Relaxed structures: V2O5

In V2O5, one V atom in 8 was replaced by As or Y. All runs used one cell of 28 atoms, in which the atoms and the lattice relaxed.

As substituting for V in V2O5 (Pmmn), 1 in 8, relaxed in r2SCAN (doubtful):
28
Lattice="-3.5149 0.0105 -4.3431 3.5149 0.0105 -4.3431 0 -11.5334 0.0262" pbc="T T T"
O -0.002 -3.659 -8.672
O -0.143 -9.848 -6.365
O 1.757 -7.467 -6.39
O 0.004 -1.674 -6.393
V -0.011 -9.815 -4.799
V -0.01 -1.703 -4.819
O 1.757 -9.383 -4.436
O 1.757 -5.685 -4.402
O -1.757 -2.09 -4.356
O -3.502 -11.515 -4.327
O -0.013 -11.515 -4.327
O -3.412 -7.818 -4.346
O -0.103 -7.818 -4.346
O -1.757 -5.85 -4.281
O 0.002 -3.67 -4.329
O 1.757 -2.065 -4.329
O -1.757 -9.42 -4.17
V 1.757 -7.393 -4.032
V -1.757 -4.136 -3.878
V 1.757 -4.014 -3.83
As -1.757 -7.528 -3.666
O 1.757 -7.373 -2.466
O -1.757 -4.092 -2.311
O 1.757 -4.113 -2.255
O 0.143 -9.859 -2.022
O -0.004 -1.684 -2.05
V 0.011 -9.826 -0.456
V 0.01 -1.713 -0.476

As substituting for V in V2O5 (Pmmn), 1 in 8, relaxed in PBEsol:
28
Lattice="-3.5221 0.0069 -4.3473 3.5221 0.0069 -4.3473 0 -11.4923 0.0168" pbc="T T T"
O -0.006 -3.651 -8.677
O -0.123 -9.812 -6.387
O 1.761 -7.433 -6.392
O 0.006 -1.674 -6.406
V -0.005 -9.778 -4.816
V -0.01 -1.706 -4.828
O 1.761 -9.362 -4.445
O 1.761 -5.668 -4.387
O -1.761 -2.098 -4.374
O -3.491 -11.477 -4.346
O -0.031 -11.477 -4.346
O -3.44 -7.799 -4.346
O -0.082 -7.799 -4.346
O -1.761 -5.832 -4.319
O 0.006 -3.658 -4.33
O 1.761 -2.054 -4.344
O -1.761 -9.376 -4.209
V 1.761 -7.379 -4.016
V -1.761 -4.122 -3.896
V 1.761 -3.995 -3.83
As -1.761 -7.509 -3.67
O 1.761 -7.36 -2.446
O -1.761 -4.099 -2.324
O 1.761 -4.088 -2.249
O -0.006 -1.681 -2.058
O 0.123 -9.819 -2.04
V 0.005 -9.785 -0.469
V 0.01 -1.713 -0.481

As substituting for V in V2O5 (Pmmn), 1 in 8, relaxed in r2SCAN+D3(BJ)-ATM:
28
Lattice="-3.5106 0.0087 -4.2779 3.5106 0.0087 -4.2779 0 -11.5366 0.0211" pbc="T T T"
O -0.14 -9.849 -6.296
O 1.755 -7.466 -6.278
O 0.009 -1.676 -6.322
V -0.01 -9.821 -4.729
V -0.01 -1.704 -4.748
O 1.755 -9.393 -4.369
O -3.492 -11.521 -4.267
O -0.018 -11.521 -4.267
O -3.408 -7.822 -4.285
O -0.103 -7.822 -4.285
O 1.755 -5.687 -4.325
O 0.004 -3.673 -4.269
O 3.507 -3.673 -4.269
O -1.755 -2.095 -4.293
O 1.755 -2.065 -4.259
O -1.755 -5.856 -4.23
O -1.755 -9.423 -4.107
V 1.755 -7.397 -3.973
V -1.755 -4.142 -3.83
V 1.755 -4.016 -3.767
As -1.755 -7.53 -3.619
O 1.755 -7.389 -2.407
O -1.755 -4.099 -2.262
O 1.755 -4.108 -2.191
O 0.14 -9.857 -2.018
O -0.009 -1.685 -2.044
V 0.01 -9.83 -0.451
V 0.01 -1.713 -0.47

As substituting for V in V2O5 (Pmmn), 1 in 8, relaxed in HSE06 (doubtful: it relaxed to a cell whose proportions differ from the given one's by over 8%):
28
Lattice="-3.5364 0.0103 -4.715 3.5364 0.0103 -4.715 0 -11.2545 0.0285" pbc="T T T"
O -0.001 -3.572 -9.395
O -0.105 -9.634 -6.765
O 0.002 -1.619 -6.773
V 0.001 -9.556 -5.224
V -0.012 -1.67 -5.225
O 1.768 -9.146 -4.829
O 1.768 -5.57 -4.771
O -1.768 -2.048 -4.758
O -3.511 -11.224 -4.675
O -0.025 -11.224 -4.675
O -3.476 -7.634 -4.652
O -0.06 -7.634 -4.652
O -1.768 -5.719 -4.713
O 0.001 -3.582 -4.68
O 1.768 -2.008 -4.734
O -1.768 -9.142 -4.649
V 1.768 -7.236 -4.268
V -1.768 -4.03 -4.226
V 1.768 -3.911 -4.182
As -1.768 -7.356 -4.019
O 1.768 -7.176 -2.727
O -1.768 -4.047 -2.683
O 1.768 -3.999 -2.633
O -1.768 -7.303 -2.411
O -0.002 -1.63 -2.058
O 0.105 -9.644 -2.05
V -0.001 -9.566 -0.51
V 0.012 -1.68 -0.51

Y substituting for V in V2O5 (Pmmn), 1 in 8, spin-polarized, relaxed in r2SCAN (doubtful):
28
Lattice="-3.5438 -0.3684 -4.9384 3.5438 -0.3684 -4.9384 0 -11.3829 -0.8997" pbc="T T T"
O 0.04 -4.334 -9.903
O 0.331 -9.949 -8.131
O 1.772 -4.327 -7.689
O 1.772 -7.442 -7.525
O -0.082 -2.144 -7.232
V 0.051 -10.047 -6.542
O -1.772 -9.911 -6.184
O 0.087 -11.757 -6.127
O 1.772 -9.801 -5.861
O 0.045 -8.226 -5.782
V -0.012 -2.101 -5.666
V 1.772 -7.781 -5.275
O 1.772 -5.972 -5.33
O 1.772 -2.478 -5.203
O -1.772 -2.349 -5.091
O -0.04 -3.966 -4.964
V 1.772 -4.391 -4.593
Y -1.772 -8.213 -4.544
O -1.772 -5.99 -4.436
V -1.772 -4.234 -4.296
O 1.772 -7.942 -3.704
O -0.331 -9.58 -3.192
O 1.772 -4.587 -3.033
O 0.082 -1.776 -2.293
V -0.051 -9.678 -1.603
O -0.087 -11.388 -1.188
O -0.045 -7.857 -0.843
V 0.012 -1.733 -0.727

Y substituting for V in V2O5 (Pmmn), 1 in 8, spin-polarized, relaxed in PBEsol:
28
Lattice="-3.5352 -0.3828 -4.9301 3.5352 -0.3828 -4.9301 0 -11.3702 -0.9322" pbc="T T T"
O 0.041 -4.358 -9.88
O 0.324 -9.96 -8.17
O 1.768 -4.329 -7.66
O 1.768 -7.572 -7.494
O -0.076 -2.159 -7.214
V 0.048 -10.041 -6.575
O 0.084 -11.747 -6.157
O -1.768 -9.9 -6.21
O 1.768 -9.792 -5.902
O 0.035 -8.218 -5.81
V -0.012 -2.11 -5.644
O 1.768 -5.968 -5.383
V 1.768 -7.767 -5.328
O 1.768 -2.483 -5.175
O -1.768 -2.361 -5.08
O -0.041 -3.975 -4.95
Y -1.768 -8.203 -4.552
V 1.768 -4.404 -4.604
O -1.768 -5.996 -4.382
V -1.768 -4.25 -4.277
O 1.768 -7.945 -3.75
O -0.324 -9.577 -3.24
O 1.768 -4.65 -3.048
O 0.076 -1.776 -2.284
V -0.048 -9.658 -1.645
O -0.084 -11.364 -1.226
O -0.035 -7.835 -0.88
V 0.012 -1.727 -0.714

Y substituting for V in V2O5 (Pmmn), 1 in 8, spin-polarized, relaxed in r2SCAN+D3(BJ)-ATM:
28
Lattice="-3.5377 -0.3531 -4.8023 3.5377 -0.3531 -4.8023 0 -11.4128 -0.8374" pbc="T T T"
O 0.035 -4.308 -9.614
O 0.338 -9.988 -7.925
O 1.769 -4.329 -7.412
O 1.769 -7.415 -7.289
O -0.07 -2.136 -7.076
V 0.056 -10.071 -6.338
O -1.769 -9.931 -5.992
O 0.084 -11.776 -5.913
O 1.769 -9.821 -5.65
O 0.054 -8.222 -5.628
V -0.009 -2.09 -5.509
V 1.769 -7.776 -5.094
O 1.769 -5.969 -5.113
O 1.769 -2.458 -5.033
O -1.769 -2.343 -4.942
O -0.035 -3.955 -4.812
Y -1.769 -8.202 -4.421
V 1.769 -4.372 -4.416
O -1.769 -5.979 -4.328
V -1.769 -4.227 -4.16
O 1.769 -7.953 -3.524
O -0.338 -9.634 -3.123
O 1.769 -4.535 -2.851
O 0.07 -1.783 -2.274
V -0.056 -9.718 -1.535
O -0.084 -11.423 -1.111
O -0.054 -7.869 -0.826
V 0.009 -1.737 -0.707

Y substituting for V in V2O5 (Pmmn), 1 in 8, spin-polarized, relaxed in HSE06 (doubtful: it relaxed to a cell whose proportions differ from the given one's by over 8%):
28
Lattice="-3.5563 -0.37 -5.342 3.5563 -0.37 -5.342 0 -11.1555 -0.9939" pbc="T T T"
O 0.035 -4.3 -10.831
O 0.33 -9.626 -8.544
O 1.778 -7.091 -8.309
O -0.055 -2.073 -7.726
V 0.038 -9.825 -6.985
O 0.083 -11.539 -6.657
O -1.778 -9.693 -6.622
O 1.778 -9.612 -6.315
V -0.009 -2.087 -6.18
O 0.04 -8.134 -6.042
O 3.516 -8.134 -6.042
O 1.778 -5.949 -5.82
O 1.778 -2.468 -5.738
O -1.778 -2.342 -5.663
V 1.778 -7.725 -5.57
O -0.035 -3.93 -5.489
V 1.778 -4.351 -5.117
O -1.778 -5.929 -4.894
Y -1.778 -8.124 -4.807
V -1.778 -4.188 -4.818
O 1.778 -7.811 -4.022
O 1.778 -4.512 -3.576
O -1.778 -3.841 -3.311
O -0.33 -9.256 -3.202
O 0.055 -1.703 -2.384
V -0.038 -9.455 -1.643
O -0.083 -11.169 -1.315
V 0.009 -1.717 -0.838
